Relaxed structures: CaSiO3

In CaSiO3, one Si atom in 6 (site 1 of 2) was replaced by Pt or Pb. All runs used one cell of 30 atoms, in which the atoms and the lattice relaxed.

Pt substituting for Si (site 1 of 2) in CaSiO3 (C2/c), 1 in 6, spin-polarized, relaxed in HSE06:
30
Lattice="6.1194 -3.3496 -0.0001 6.1194 3.3496 -0.0001 -3.9479 0 9.9143" pbc="T T T"
Ca 7.353 1.681 0.029
O 5.078 2.69 0.684
O 7.205 -0.631 0.962
O 3.023 -0.652 1.083
Si 6.742 -0.161 2.429
O 5.132 -0.594 2.478
Si 3.523 -0.161 2.528
O 3.284 1.5 2.499
O 6.981 1.5 2.458
Pt 5.132 2.431 2.478
O 7.242 -0.652 3.874
O 3.06 -0.631 3.995
O 5.187 2.69 4.273
Ca 2.912 1.681 4.928
Ca 5.29 -1.638 5.019
Ca 7.308 1.576 4.981
O 9.197 0.311 6.008
O 5.411 0.569 6.019
O 0.992 0.665 6.034
Si 3.159 -2.352 7.436
O 4.495 -1.364 7.406
Si 4.714 0.287 7.414
O 3.159 0.898 7.436
O 1.822 -1.364 7.466
Si 1.603 0.287 7.457
O 5.325 0.665 8.837
O -2.88 0.311 8.863
O 0.906 0.569 8.852
Ca 1.027 -1.638 9.853
Ca -0.991 1.576 9.89

Pt substituting for Si (site 1 of 2) in CaSiO3 (C2/c), 1 in 6, spin-polarized, relaxed in PBEsol:
30
Lattice="6.0722 -3.3194 -0.0035 6.0722 3.3194 -0.0035 -3.9229 0 9.8915" pbc="T T T"
Ca 7.283 1.66 0.021
O 5.051 2.637 0.653
O 7.154 -0.617 0.936
O 2.989 -0.637 1.055
Si 6.702 -0.16 2.422
O 5.092 -0.636 2.469
Si 3.481 -0.16 2.517
O 3.214 1.518 2.485
O 6.969 1.518 2.454
Pt 5.092 2.363 2.469
O 7.194 -0.637 3.884
O 3.029 -0.617 4.002
O 5.132 2.637 4.286
Ca 2.9 1.66 4.917
Ca 5.224 -1.632 4.98
Ca 7.245 1.57 4.969
O 9.138 0.31 5.965
O 5.377 0.57 5.981
O 0.961 0.673 6
Si 3.13 -2.339 7.415
O 1.776 -1.363 7.435
O 4.485 -1.363 7.395
Si 1.568 0.296 7.435
Si 4.692 0.296 7.395
O 3.13 0.918 7.415
O 0.883 0.57 8.85
O 5.299 0.673 8.831
O -2.878 0.31 8.865
Ca 1.036 -1.632 9.85
Ca -0.985 1.57 9.862

Pt substituting for Si (site 1 of 2) in CaSiO3 (C2/c), 1 in 6, spin-polarized, relaxed in r2SCAN:
30
Lattice="6.086 -3.3351 -0.0036 6.086 3.3351 -0.0036 -3.932 0 9.9086" pbc="T T T"
Ca 7.295 1.665 0.017
O 5.057 2.674 0.66
O 7.168 -0.633 0.951
O 2.996 -0.654 1.074
Si 6.714 -0.166 2.426
O 5.103 -0.6 2.474
Si 3.492 -0.166 2.522
O 3.242 1.498 2.49
O 6.964 1.498 2.457
Pt 5.103 2.423 2.474
O 7.21 -0.654 3.874
O 3.038 -0.633 3.996
O 5.149 2.674 4.287
Ca 2.911 1.665 4.93
Ca 5.237 -1.639 4.996
Ca 7.261 1.571 4.975
O 9.154 0.311 5.992
O 5.374 0.576 5.998
O 0.967 0.672 6.028
Si 3.137 -2.342 7.428
O 4.477 -1.358 7.405
Si 4.694 0.293 7.405
O 3.137 0.906 7.428
O 1.797 -1.358 7.451
Si 1.58 0.293 7.45
O 5.307 0.672 8.827
O -2.88 0.311 8.864
O 0.9 0.576 8.858
Ca 1.037 -1.639 9.86
Ca -0.987 1.571 9.881

Pb substituting for Si (site 1 of 2) in CaSiO3 (C2/c), 1 in 6, relaxed in HSE06:
30
Lattice="5.9789 -3.433 0.0009 5.9789 3.433 0.0009 -3.8556 0 10.0523" pbc="T T T"
O 10.915 -0.406 0.6
O 7.112 -0.763 1.007
O 2.87 -0.719 1.133
O 6.541 1.321 2.437
O 5.015 -0.957 2.514
Si 6.572 -0.315 2.452
Pb 5.015 2.794 2.514
Si 3.458 -0.315 2.576
O 3.489 1.321 2.59
O 7.16 -0.719 3.895
O 2.918 -0.763 4.021
O -0.885 -0.406 4.428
Ca 7.11 1.581 5.034
Ca 5.174 -1.651 5.141
Ca 2.933 1.745 5.065
O 8.938 0.357 6.135
O 5.233 0.614 6.054
O 0.944 0.748 6.186
Si 3.087 -2.355 7.54
O 4.407 -1.334 7.497
Si 4.619 0.32 7.497
O 3.087 0.956 7.54
O 1.767 -1.334 7.583
Si 1.555 0.32 7.583
O -2.764 0.357 8.945
O 5.23 0.748 8.894
O 0.942 0.614 9.026
Ca 1.001 -1.651 9.94
Ca -0.936 1.581 10.047
Ca 3.241 1.745 10.015

Pb substituting for Si (site 1 of 2) in CaSiO3 (C2/c), 1 in 6, relaxed in PBEsol:
30
Lattice="5.9444 -3.4029 -0.0037 5.9444 3.4029 -0.0037 -3.841 0 10.0229" pbc="T T T"
O 10.871 -0.405 0.56
O 7.064 -0.735 0.97
O 2.843 -0.734 1.109
Si 6.546 -0.312 2.444
O 4.984 -0.975 2.502
O 3.436 1.334 2.543
O 6.532 1.334 2.461
Pb 4.984 2.814 2.502
Si 3.422 -0.312 2.56
O 7.125 -0.734 3.895
O 2.904 -0.735 4.034
O -0.903 -0.405 4.445
Ca 7.067 1.57 5.008
Ca 2.924 1.706 5.039
Ca 5.134 -1.622 5.114
O 5.209 0.623 6.016
O 8.869 0.333 6.089
O 0.922 0.735 6.14
Si 3.064 -2.359 7.513
O 4.397 -1.34 7.46
Si 4.6 0.323 7.471
O 3.064 0.971 7.513
O 1.73 -1.34 7.567
Si 1.527 0.323 7.556
O -2.742 0.333 8.938
O 5.205 0.735 8.887
O 0.919 0.623 9.011
Ca 0.994 -1.622 9.913
Ca -0.94 1.57 10.019
Ca 3.204 1.706 9.988

Pb substituting for Si (site 1 of 2) in CaSiO3 (C2/c), 1 in 6, relaxed in r2SCAN:
30
Lattice="5.9503 -3.4119 -0.0043 5.9503 3.4119 -0.0043 -3.8458 0 10.054" pbc="T T T"
O 10.879 -0.41 0.573
O 7.07 -0.739 0.989
O 2.844 -0.736 1.129
O 4.989 -0.965 2.509
Si 6.545 -0.311 2.451
O 6.515 1.324 2.465
Pb 4.989 2.822 2.509
Si 3.432 -0.311 2.567
O 3.462 1.324 2.553
O 7.134 -0.736 3.889
O 2.907 -0.739 4.029
O -0.901 -0.41 4.446
Ca 7.07 1.578 5.025
Ca 5.13 -1.632 5.133
Ca 2.93 1.713 5.056
O 5.206 0.621 6.048
O 8.892 0.343 6.12
O 0.921 0.737 6.176
Si 3.066 -2.354 7.536
O 4.388 -1.333 7.492
Si 4.599 0.321 7.495
O 3.066 0.958 7.536
O 1.744 -1.333 7.581
Si 1.533 0.321 7.577
O 5.21 0.737 8.897
O -2.76 0.343 8.952
O 0.926 0.621 9.025
Ca 1.002 -1.632 9.939
Ca -0.938 1.578 10.048
Ca 3.202 1.713 10.017
